Relaxed structures: AlN

In AlN, one N atom in 24 was replaced by C, O or S. All runs used one cell of 48 atoms, in which the atoms and the lattice relaxed.

AlN (P63/mmc), relaxed in r2SCAN (VASP):
{"group": "P6_3/mmc", "cell": {"a": 3.292, "c": 4.128}, "sites": [["Al", "2d", "1/3", "2/3", 0.75], ["N", "2c", "1/3", "2/3", 0.25]]}

C substituting for N in AlN (P63/mmc), 1 in 24, spin-polarized, relaxed in r2SCAN (VASP):
{"group": "R32", "cell": {"a": 11.414, "c": 12.461}, "sites": [["Al", "3b", 0, 0, 0.5], ["Al", "6c", 0, 0, 0.1727], ["Al", "9d", 0, 0.1684, 0], ["Al", "9d", 0, 0.6676, 0], ["Al", "9e", 0, 0.4999, 0.5], ["Al", "18f", 0.0003, 0.5005, 0.8334], ["Al", "18f", 0.0005, 0.1674, 0.3345], ["C", "3a", 0, 0, 0], ["N", "6c", 0, 0, 0.3344], ["N", "9d", 0, 0.5008, 0], ["N", "9e", 0, 0.1668, 0.5], ["N", "9e", 0, 0.6662, 0.5], ["N", "18f", 0, 0.167, 0.1687], ["N", "18f", 0.0012, 0.5001, 0.3329]]}

C substituting for N in AlN (P63/mmc), 1 in 24, spin-polarized, relaxed in PBEsol (VASP):
{"group": "R32", "cell": {"a": 11.446, "c": 12.498}, "sites": [["Al", "3b", 0, 0, 0.5], ["Al", "6c", 0, 0, 0.1704], ["Al", "9d", 0, 0.1683, 0], ["Al", "9d", 0, 0.6677, 0], ["Al", "9e", 0, 0.4998, 0.5], ["Al", "18f", 0.0001, 0.5003, 0.8334], ["Al", "18f", 0.0006, 0.1671, 0.3343], ["C", "3a", 0, 0, 0], ["N", "6c", 0, 0, 0.3344], ["N", "9d", 0, 0.501, 0], ["N", "9e", 0, 0.1667, 0.5], ["N", "9e", 0, 0.6662, 0.5], ["N", "18f", 0.0001, 0.1674, 0.169], ["N", "18f", 0.0012, 0.5001, 0.3329]]}

O substituting for N in AlN (P63/mmc), 1 in 24, spin-polarized, relaxed in r2SCAN (VASP):
{"group": "R32", "cell": {"a": 11.44, "c": 12.403}, "sites": [["Al", "3b", 0, 0, 0.5], ["Al", "6c", 0, 0, 0.1757], ["Al", "9d", 0, 0.169, 0], ["Al", "9d", 0, 0.667, 0], ["Al", "9e", 0, 0.5005, 0.5], ["Al", "18f", 0.0005, 0.1677, 0.3355], ["Al", "18f", 0.0009, 0.5009, 0.8332], ["N", "6c", 0, 0, 0.3343], ["N", "9d", 0, 0.5, 0], ["N", "9e", 0, 0.167, 0.5], ["N", "9e", 0, 0.6669, 0.5], ["N", "18f", 0, 0.1647, 0.8358], ["N", "18f", 0.0011, 0.5002, 0.3338], ["O", "3a", 0, 0, 0]]}

S substituting for N in AlN (P63/mmc), 1 in 24, relaxed in r2SCAN (VASP):
{"group": "R32", "cell": {"a": 11.53, "c": 12.534}, "sites": [["Al", "3a", 0, 0, 0], ["Al", "6c", 0, 0, 0.3189], ["Al", "9d", 0, 0.5001, 0], ["Al", "9e", 0, 0.1899, 0.5], ["Al", "9e", 0, 0.667, 0.5], ["Al", "18f", 0.0006, 0.5008, 0.665], ["Al", "18f", 0.0016, 0.1682, 0.8348], ["N", "6c", 0, 0, 0.1652], ["N", "9d", 0, 0.1655, 0], ["N", "9d", 0, 0.6661, 0], ["N", "9e", 0, 0.5014, 0.5], ["N", "18f", 0.0005, 0.1696, 0.6686], ["N", "18f", 0.0055, 0.5038, 0.8325], ["S", "3b", 0, 0, 0.5]]}

S substituting for N in AlN (P63/mmc), 1 in 24, relaxed in PBEsol (VASP):
{"group": "R32", "cell": {"a": 11.563, "c": 12.561}, "sites": [["Al", "3b", 0, 0, 0.5], ["Al", "6c", 0, 0, 0.1812], ["Al", "9d", 0, 0.1904, 0], ["Al", "9d", 0, 0.6668, 0], ["Al", "9e", 0, 0.5001, 0.5], ["Al", "18f", 0.0005, 0.5007, 0.165], ["Al", "18f", 0.0016, 0.1683, 0.3349], ["N", "6c", 0, 0, 0.335], ["N", "9d", 0, 0.5014, 0], ["N", "9e", 0, 0.1656, 0.5], ["N", "9e", 0, 0.6662, 0.5], ["N", "18f", 0.0005, 0.1693, 0.1683], ["N", "18f", 0.0056, 0.5042, 0.3326], ["S", "3a", 0, 0, 0]]}
